Relaxed structures: Ta2Mo2S3Se5

One point defect at a time was put into Ta2Mo2S3Se5: Se vacancy (site 1 of 5); S-on-Se antisite (site 1 of 5). The perfect cell has 48 atoms. Its lattice was held, and the atoms relaxed.

A neutral Se vacancy (site 1 of 5) in Ta2Mo2S3Se5 (P3m1), 48-atom cell, relaxed in r2SCAN+rVV10:
{"group": "P3m1", "cell": {"a": 6.664, "c": 25.506}, "sites": [["Mo", "1a", 0, 0, 0.6288], ["Mo", "1b", "1/3", "2/3", 0.375], ["Mo", "3d", 0.3265, 0.1633, 0.3752], ["Mo", "3d", 0.5, 0, 0.6286], ["S", "1a", 0, 0, 0.8162], ["S", "1a", 0, 0, 0.9378], ["S", "1b", "1/3", "2/3", 0.0567], ["S", "3d", 0.3337, 0.1669, 0.0568], ["S", "3d", 0.5, 0, 0.8162], ["S", "3d", 0.5, 0, 0.9378], ["Se", "1a", 0, 0, 0.3108], ["Se", "1b", "1/3", "2/3", 0.1842], ["Se", "1b", "1/3", "2/3", 0.5641], ["Se", "1b", "1/3", "2/3", 0.6933], ["Se", "3d", 0.0017, 0.5009, 0.4394], ["Se", "3d", 0.3329, 0.1664, 0.5641], ["Se", "3d", 0.3333, 0.1666, 0.184], ["Se", "3d", 0.3335, 0.1668, 0.6933], ["Se", "3d", 0.5031, 0.0062, 0.3109], ["Ta", "1a", 0, 0, 0.1163], ["Ta", "1b", "1/3", "2/3", 0.8771], ["Ta", "3d", 0.0009, 0.5005, 0.1164], ["Ta", "3d", 0.3333, 0.1666, 0.8771]]}

A neutral Se vacancy (site 1 of 5) in Ta2Mo2S3Se5 (P3m1), 48-atom cell, relaxed in rVV10:
{"group": "P3m1", "cell": {"a": 6.755, "c": 25.55}, "sites": [["Mo", "1a", 0, 0, 0.6289], ["Mo", "1b", "1/3", "2/3", 0.3751], ["Mo", "3d", 0.3258, 0.1629, 0.3754], ["Mo", "3d", 0.5, 0.0001, 0.6288], ["S", "1a", 0, 0, 0.8157], ["S", "1a", 0, 0, 0.9386], ["S", "1b", "1/3", "2/3", 0.0556], ["S", "3d", 0, 0.5, 0.8157], ["S", "3d", 0.3335, 0.1667, 0.0556], ["S", "3d", 0.5, 0, 0.9386], ["Se", "1a", 0, 0, 0.3097], ["Se", "1b", "1/3", "2/3", 0.1847], ["Se", "1b", "1/3", "2/3", 0.5632], ["Se", "1b", "1/3", "2/3", 0.6945], ["Se", "3d", 0.0015, 0.5007, 0.4407], ["Se", "3d", 0.3328, 0.1664, 0.5632], ["Se", "3d", 0.3332, 0.1666, 0.1846], ["Se", "3d", 0.3335, 0.1668, 0.6946], ["Se", "3d", 0.5029, 0.0059, 0.31], ["Ta", "1a", 0, 0, 0.1157], ["Ta", "1b", "1/3", "2/3", 0.8773], ["Ta", "3d", 0.0002, 0.5001, 0.1158], ["Ta", "3d", 0.3333, 0.1667, 0.8773]]}

A neutral S-on-Se antisite (site 1 of 5) in Ta2Mo2S3Se5 (P3m1), 48-atom cell, relaxed in r2SCAN+rVV10:
{"group": "P3m1", "cell": {"a": 6.664, "c": 25.506}, "sites": [["Mo", "1a", 0, 0, 0.6286], ["Mo", "1b", "1/3", "2/3", 0.3758], ["Mo", "3d", 0.3295, 0.1648, 0.3757], ["Mo", "3d", 0.5001, 0.0001, 0.6285], ["S", "1a", 0, 0, 0.4341], ["S", "1a", 0, 0, 0.8163], ["S", "1a", 0, 0, 0.9378], ["S", "1b", "1/3", "2/3", 0.0568], ["S", "3d", 0, 0.5, 0.9378], ["S", "3d", 0, 0.5, 0.8162], ["S", "3d", 0.3337, 0.1669, 0.057], ["Se", "1a", 0, 0, 0.3098], ["Se", "1b", "1/3", "2/3", 0.1844], ["Se", "1b", "1/3", "2/3", 0.5641], ["Se", "1b", "1/3", "2/3", 0.6931], ["Se", "3d", 0.3329, 0.1664, 0.564], ["Se", "3d", 0.3334, 0.1667, 0.1841], ["Se", "3d", 0.3335, 0.1667, 0.6932], ["Se", "3d", 0.5001, 0.0002, 0.4403], ["Se", "3d", 0.5002, 0.0004, 0.3113], ["Ta", "1a", 0, 0, 0.1165], ["Ta", "1b", "1/3", "2/3", 0.8771], ["Ta", "3d", 0.0011, 0.5006, 0.1165], ["Ta", "3d", 0.3334, 0.1667, 0.8771]]}

A neutral S-on-Se antisite (site 1 of 5) in Ta2Mo2S3Se5 (P3m1), 48-atom cell, relaxed in rVV10:
{"group": "P3m1", "cell": {"a": 6.755, "c": 25.55}, "sites": [["Mo", "1a", 0, 0, 0.6289], ["Mo", "1b", "1/3", "2/3", 0.3758], ["Mo", "3d", 0.3293, 0.1646, 0.3758], ["Mo", "3d", 0.5001, 0.0002, 0.6288], ["S", "1a", 0, 0, 0.4347], ["S", "1a", 0, 0, 0.8157], ["S", "1a", 0, 0, 0.9386], ["S", "1b", "1/3", "2/3", 0.0557], ["S", "3d", 0, 0.5, 0.8157], ["S", "3d", 0.3334, 0.1667, 0.0557], ["S", "3d", 0.5, 0, 0.9386], ["Se", "1a", 0, 0, 0.3086], ["Se", "1b", "1/3", "2/3", 0.1848], ["Se", "1b", "1/3", "2/3", 0.5634], ["Se", "1b", "1/3", "2/3", 0.6946], ["Se", "3d", 0.3328, 0.1664, 0.5632], ["Se", "3d", 0.3334, 0.1667, 0.1848], ["Se", "3d", 0.3335, 0.1667, 0.6946], ["Se", "3d", 0.5001, 0.0002, 0.4414], ["Se", "3d", 0.5003, 0.0005, 0.3102], ["Ta", "1a", 0, 0, 0.1158], ["Ta", "1b", "1/3", "2/3", 0.8773], ["Ta", "3d", 0.0002, 0.5001, 0.1158], ["Ta", "3d", 0.3333, 0.1667, 0.8773]]}
